Monoclinic TiV2NbO8 from first principles

The starting structure is that of VO2 (Pnma), with 1/4 of the V replaced by Nb and 1/4 of the V replaced by Ti in one ordered arrangement.

The geometry is from PBEsol (VASP, 520 eV cutoff) under symmetry constraints. Single-point runs followed with r2SCAN (VASP). Values from the machine-learned potential PET-OMat-S follow a separate relaxation.

Computing times, on virtual CPUs of a shared server
Method | k-points | One run
PBEsol (VASP) | 6×9×4 | 3.3 min on 16 CPUs
r2SCAN (VASP) | 6×9×4 | 12 min on 16 CPUs
HSE06 (VASP) | 3×5×2 | 34 min on 16 CPUs
PET-OMat-S | n/a | under 1 s on 1 CPU
One run is the wall time to compute the 12-atom cell from scratch, at fixed geometry with those k-points, plus any analysis of its bands, orbitals and charges, which differs between methods.

The relaxed crystal lies within 0.1 Å of the higher symmetry Pmm2. In a test of crystals so near a higher symmetry, about one in twenty had stopped over 1 meV per atom short of its minimum. The density of states is a broadened average over interpolated bands, and can be 20% or more from the value at the Fermi level itself. The spins were started parallel, and another order may lie lower. The k-mesh alone can make changes of about 3% in the density of states, so its trend here is hardly resolved.

data_TiV2NbO8
_symmetry_space_group_name_H-M 'Pm'
_symmetry_Int_Tables_number 6
_cell_length_a 6.079
_cell_length_b 3.871
_cell_length_c 8.565
_cell_angle_alpha 90
_cell_angle_beta 90.02
_cell_angle_gamma 90
loop_
_atom_site_label
_atom_site_fract_x
_atom_site_fract_y
_atom_site_fract_z
O1 0.0005 0.5 0.91
O2 0.2521 0 0.7593
O3 0.7456 0.5 0.2479
O4 0.9993 0 0.0894
O5 0.5001 0.5 0.5816
O6 0.7504 0 0.7579
O7 0.2525 0.5 0.2486
O8 0.4995 0 0.4064
Ti1 0.9994 0.5 0.134
V1 0.0006 0 0.8736
V2 0.4995 0.5 0.3543
Nb1 0.5005 0 0.637

Formation energy (eV/atom): PBEsol gives −2.616
Spin moment per atom (μB): PBEsol gives 0.24, r2SCAN gives 0.25
Volume per atom (Å³): PBEsol gives 16.80, PET-OMat-S gives 17.93
Bulk modulus (GPa): PET-OMat-S gives 102
Density of states within 0.4 eV of E_F (states/eV per atom): PBEsol gives 0.38, r2SCAN gives 0.22

It has no band gap in PBEsol, and the states at the Fermi level are mainly V d.

At 0 K, PET-OMat-S finds no imaginary vibration in a supercell of 48 atoms.